Triclinic NbTa2VSe8 from first principles

This crystal was built from NbV3O8 (C2/m; itself made from VO2 by substitution) by replacing O by Se, then replacing 66.7% of the V by Ta in an ordered pattern.

Structure relaxed by r2SCAN in our DFT code. Relaxed separately: PBEsol (our DFT code) and the machine-learned potential PET-OMat-S.

Computing times, on virtual CPUs of a shared Intel Xeon (Granite Rapids) server
Method | k-points | One run
r2SCAN (our DFT code) | 5×5×5 | 94 s on 16 CPUs
r2SCAN (VASP) | 5×5×5 | not given
PBEsol (our DFT code) | 5×5×5 | 1.7 min on 8 CPUs
r2SCAN (our DFT code, second run) | 5×5×5 | 2.3 min on 6 CPUs
HSE06 (our DFT code) | 3×3×3 | 5.8 min on 6 CPUs
PET-OMat-S | n/a | under 1 s on 1 CPU
One run is the wall time to compute the 12-atom cell from scratch, at fixed geometry with those k-points, plus any analysis of its bands, orbitals and charges, which differs between methods.

r2SCAN tends to overstate a metal's moments. Bulk NbTa2VSe8 was computed with parallel spins. At its relaxed geometry under PBEsol, the lower of two antiparallel starts ends about 20 meV per magnetic atom lower, so the moment, gap and stability given are not the ground state's. That test may not hold for r2SCAN, which finds much larger moments.

The crystal is triclinic (P-1). Its primitive cell in fractional coordinates:
a, b, c = 6.798, 6.79, 6.469 Å; α, β, γ = 90.52°, 90.45°, 63.14°
Se 0.6212 0.1186 0.6581
Se 0.8857 0.383 0.3447
Se 0.8819 0.8798 0.1571
Se 0.1181 0.1202 0.8429
Se 0.1143 0.617 0.6553
Se 0.3788 0.8814 0.3419
Se 0.3796 0.3821 0.1536
Se 0.6204 0.6179 0.8464
V 0.5 0 0
Ta 0 0 0.5
Ta 0 0.5 0
Nb 0.5 0.5 0.5

Property | Method and value
Formation energy (eV/atom) | r2SCAN gives −0.796, PBEsol gives −0.646, PET-OMat-S gives −0.622
Spin moment per atom (μB) | r2SCAN gives 0.26, PBEsol gives 0.18
Volume per atom (Å³) | r2SCAN gives 22.20, PBEsol gives 20.73, PET-OMat-S gives 22.23
Bulk modulus (GPa) | PET-OMat-S gives 55

It has no band gap in r2SCAN, and the states at the Fermi level are mainly Ta d, Se p and Nb d.

At 0 K, PET-OMat-S finds no imaginary vibration at the zone centre. Its r2SCAN energy of mixing from NbV3Se8 and NbTa3Se8 in the C2/m structure is −30 meV/atom.